Relaxed structures: Mg2SnSiO6

In Mg2SnSiO6, one Si atom in 7 was replaced by Al or Ge. All runs used one cell of 70 atoms, in which the atoms and the lattice relaxed.

Al substituting for Si in Mg2SnSiO6 (R3), 1 in 7, spin-polarized, relaxed in r2SCAN:
{"group": "R3", "cell": {"a": 13.326, "c": 13.682}, "sites": [["Al", "3a", 0, 0, 0.1507], ["Mg", "3a", 0, 0, 0.3579], ["Mg", "3a", 0, 0, 0.6434], ["Mg", "9b", 0.0477, 0.8091, 0.3102], ["Mg", "9b", 0.0485, 0.8097, 0.027], ["Mg", "9b", 0.1425, 0.4295, 0.6429], ["Mg", "9b", 0.1431, 0.4289, 0.3613], ["O", "9b", 0.0113, 0.6895, 0.9093], ["O", "9b", 0.0162, 0.3342, 0.0886], ["O", "9b", 0.0243, 0.4641, 0.9096], ["O", "9b", 0.0296, 0.1342, 0.0824], ["O", "9b", 0.0493, 0.1604, 0.4222], ["O", "9b", 0.0589, 0.4989, 0.5739], ["O", "9b", 0.0592, 0.4653, 0.2435], ["O", "9b", 0.064, 0.1408, 0.7539], ["O", "9b", 0.1246, 0.0864, 0.2457], ["O", "9b", 0.1247, 0.7458, 0.4211], ["O", "9b", 0.1433, 0.7793, 0.7536], ["O", "9b", 0.1541, 0.0837, 0.5765], ["O", "9b", 0.1546, 0.1183, 0.9082], ["O", "9b", 0.1591, 0.7606, 0.0892], ["Si", "9b", 0.048, 0.8095, 0.8202], ["Si", "9b", 0.1427, 0.4287, 0.1549], ["Sn", "3a", 0, 0, 0.8524], ["Sn", "9b", 0.0475, 0.8095, 0.5197], ["Sn", "9b", 0.1435, 0.4296, 0.8514]]}

Al substituting for Si in Mg2SnSiO6 (R3), 1 in 7, spin-polarized, relaxed in PBE:
{"group": "R3", "cell": {"a": 13.481, "c": 13.852}, "sites": [["Al", "3a", 0, 0, 0.1504], ["Mg", "3a", 0, 0, 0.3581], ["Mg", "3a", 0, 0, 0.6423], ["Mg", "9b", 0.0477, 0.8091, 0.3091], ["Mg", "9b", 0.0487, 0.8099, 0.0277], ["Mg", "9b", 0.1427, 0.43, 0.6421], ["Mg", "9b", 0.143, 0.4287, 0.362], ["O", "9b", 0.0111, 0.6897, 0.9094], ["O", "9b", 0.0164, 0.3347, 0.0889], ["O", "9b", 0.0241, 0.4638, 0.9097], ["O", "9b", 0.0293, 0.1341, 0.0821], ["O", "9b", 0.049, 0.1602, 0.4224], ["O", "9b", 0.0588, 0.4992, 0.5738], ["O", "9b", 0.0593, 0.4652, 0.2438], ["O", "9b", 0.0643, 0.1411, 0.7538], ["O", "9b", 0.1244, 0.0863, 0.2456], ["O", "9b", 0.1248, 0.7458, 0.4212], ["O", "9b", 0.1427, 0.779, 0.7536], ["O", "9b", 0.1545, 0.1186, 0.9081], ["O", "9b", 0.1545, 0.0837, 0.5768], ["O", "9b", 0.1594, 0.761, 0.0894], ["Si", "9b", 0.0479, 0.8095, 0.8203], ["Si", "9b", 0.1426, 0.4287, 0.155], ["Sn", "3a", 0, 0, 0.852], ["Sn", "9b", 0.0475, 0.8096, 0.5195], ["Sn", "9b", 0.1437, 0.4297, 0.8513]]}

Ge substituting for Si in Mg2SnSiO6 (R3), 1 in 7, relaxed in r2SCAN:
{"group": "R3", "cell": {"a": 13.337, "c": 13.666}, "sites": [["Ge", "3a", 0, 0, 0.152], ["Mg", "3a", 0, 0, 0.3617], ["Mg", "3a", 0, 0, 0.6429], ["Mg", "9b", 0.0479, 0.8077, 0.0264], ["Mg", "9b", 0.0484, 0.8094, 0.3102], ["Mg", "9b", 0.1428, 0.4283, 0.6426], ["Mg", "9b", 0.1433, 0.429, 0.3608], ["O", "9b", 0.0113, 0.6894, 0.9091], ["O", "9b", 0.0162, 0.3334, 0.0879], ["O", "9b", 0.0244, 0.4644, 0.9092], ["O", "9b", 0.031, 0.1338, 0.0842], ["O", "9b", 0.0497, 0.1606, 0.4216], ["O", "9b", 0.0593, 0.4652, 0.2429], ["O", "9b", 0.0601, 0.4996, 0.5752], ["O", "9b", 0.0641, 0.1409, 0.7539], ["O", "9b", 0.1246, 0.7457, 0.4209], ["O", "9b", 0.1247, 0.0849, 0.2456], ["O", "9b", 0.1443, 0.7799, 0.7543], ["O", "9b", 0.154, 0.0837, 0.576], ["O", "9b", 0.1545, 0.1179, 0.9087], ["O", "9b", 0.1593, 0.7602, 0.0882], ["Si", "9b", 0.0473, 0.8095, 0.8203], ["Si", "9b", 0.1431, 0.4292, 0.1541], ["Sn", "3a", 0, 0, 0.8522], ["Sn", "9b", 0.0474, 0.8095, 0.5194], ["Sn", "9b", 0.1407, 0.4262, 0.8523]]}

Ge substituting for Si in Mg2SnSiO6 (R3), 1 in 7, relaxed in PBE:
{"group": "R3", "cell": {"a": 13.493, "c": 13.839}, "sites": [["Ge", "3a", 0, 0, 0.8483], ["Mg", "3a", 0, 0, 0.3581], ["Mg", "3a", 0, 0, 0.6377], ["Mg", "9b", 0.0476, 0.2376, 0.3053], ["Mg", "9b", 0.0477, 0.2382, 0.0251], ["Mg", "9b", 0.1408, 0.7146, 0.6398], ["Mg", "9b", 0.1427, 0.7152, 0.3575], ["O", "9b", 0.0005, 0.3498, 0.2452], ["O", "9b", 0.0229, 0.6779, 0.7574], ["O", "9b", 0.0309, 0.5536, 0.579], ["O", "9b", 0.0362, 0.8818, 0.0913], ["O", "9b", 0.0401, 0.9154, 0.7541], ["O", "9b", 0.0458, 0.5878, 0.9124], ["O", "9b", 0.0657, 0.5729, 0.245], ["O", "9b", 0.0707, 0.9162, 0.4238], ["O", "9b", 0.1307, 0.3575, 0.424], ["O", "9b", 0.132, 0.3929, 0.0902], ["O", "9b", 0.1341, 0.031, 0.9161], ["O", "9b", 0.1411, 0.0643, 0.246], ["O", "9b", 0.1605, 0.0494, 0.5783], ["O", "9b", 0.1665, 0.3934, 0.7581], ["Si", "9b", 0.0472, 0.2374, 0.5124], ["Si", "9b", 0.1428, 0.714, 0.8464], ["Sn", "3a", 0, 0, 0.1482], ["Sn", "9b", 0.0479, 0.2406, 0.8146], ["Sn", "9b", 0.1429, 0.7141, 0.1474]]}
